Relaxed structures: PtCu2Al

In PtCu2Al, every Pt atom was replaced by Rh or Ir. Each began in the structure of PtCu2Al, and the atoms and the lattice relaxed within its symmetry.

PtCu2Al (F-43m), relaxed in MS-PBEl (VASP):
{"group": "F-43m", "cell": {"a": 5.924}, "sites": [["Al", "4d", 0.25, 0.25, 0.75], ["Cu", "4a", 0, 0, 0], ["Cu", "4c", 0.25, 0.25, 0.25], ["Pt", "4b", 0, 0, 0.5]]}

PtCu2Al (F-43m), relaxed in LAK (VASP):
{"group": "F-43m", "cell": {"a": 6.007}, "sites": [["Al", "4d", 0.25, 0.25, 0.75], ["Cu", "4a", 0, 0, 0], ["Cu", "4c", 0.25, 0.25, 0.25], ["Pt", "4b", 0, 0, 0.5]]}

PtCu2Al (F-43m), relaxed in HSE06 (VASP):
{"group": "F-43m", "cell": {"a": 5.966}, "sites": [["Al", "4d", 0.25, 0.25, 0.75], ["Cu", "4a", 0, 0, 0], ["Cu", "4c", 0.25, 0.25, 0.25], ["Pt", "4b", 0, 0, 0.5]]}

RhCu2Al (F-43m), unstable to distortion according to a learned potential, relaxed in PBEsol (VASP):
{"group": "F-43m", "cell": {"a": 5.847}, "sites": [["Al", "4d", 0.25, 0.25, 0.75], ["Cu", "4a", 0, 0, 0], ["Cu", "4c", 0.25, 0.25, 0.25], ["Rh", "4b", 0, 0, 0.5]]}

RhCu2Al (F-43m), unstable to distortion according to a learned potential, relaxed in MS-PBEl (VASP):
{"group": "F-43m", "cell": {"a": 5.862}, "sites": [["Al", "4d", 0.25, 0.25, 0.75], ["Cu", "4a", 0, 0, 0], ["Cu", "4c", 0.25, 0.25, 0.25], ["Rh", "4b", 0, 0, 0.5]]}

RhCu2Al (F-43m), unstable to distortion according to a learned potential, relaxed in HSE06 (VASP):
{"group": "F-43m", "cell": {"a": 5.883}, "sites": [["Al", "4d", 0.25, 0.25, 0.75], ["Cu", "4a", 0, 0, 0], ["Cu", "4c", 0.25, 0.25, 0.25], ["Rh", "4b", 0, 0, 0.5]]}

IrCu2Al (F-43m), unstable to distortion according to a learned potential, relaxed in PBEsol (VASP):
{"group": "F-43m", "cell": {"a": 5.876}, "sites": [["Al", "4d", 0.25, 0.25, 0.75], ["Cu", "4a", 0, 0, 0], ["Cu", "4c", 0.25, 0.25, 0.25], ["Ir", "4b", 0, 0, 0.5]]}

IrCu2Al (F-43m), unstable to distortion according to a learned potential, relaxed in MS-PBEl (VASP):
{"group": "F-43m", "cell": {"a": 5.88}, "sites": [["Al", "4d", 0.25, 0.25, 0.75], ["Cu", "4a", 0, 0, 0], ["Cu", "4c", 0.25, 0.25, 0.25], ["Ir", "4b", 0, 0, 0.5]]}

IrCu2Al (F-43m), unstable to distortion according to a learned potential, relaxed in LAK (VASP):
{"group": "F-43m", "cell": {"a": 5.948}, "sites": [["Al", "4d", 0.25, 0.25, 0.75], ["Cu", "4a", 0, 0, 0], ["Cu", "4c", 0.25, 0.25, 0.25], ["Ir", "4b", 0, 0, 0.5]]}

IrCu2Al (F-43m), unstable to distortion according to a learned potential, relaxed in HSE06 (VASP):
{"group": "F-43m", "cell": {"a": 5.91}, "sites": [["Al", "4d", 0.25, 0.25, 0.75], ["Cu", "4a", 0, 0, 0], ["Cu", "4c", 0.25, 0.25, 0.25], ["Ir", "4b", 0, 0, 0.5]]}
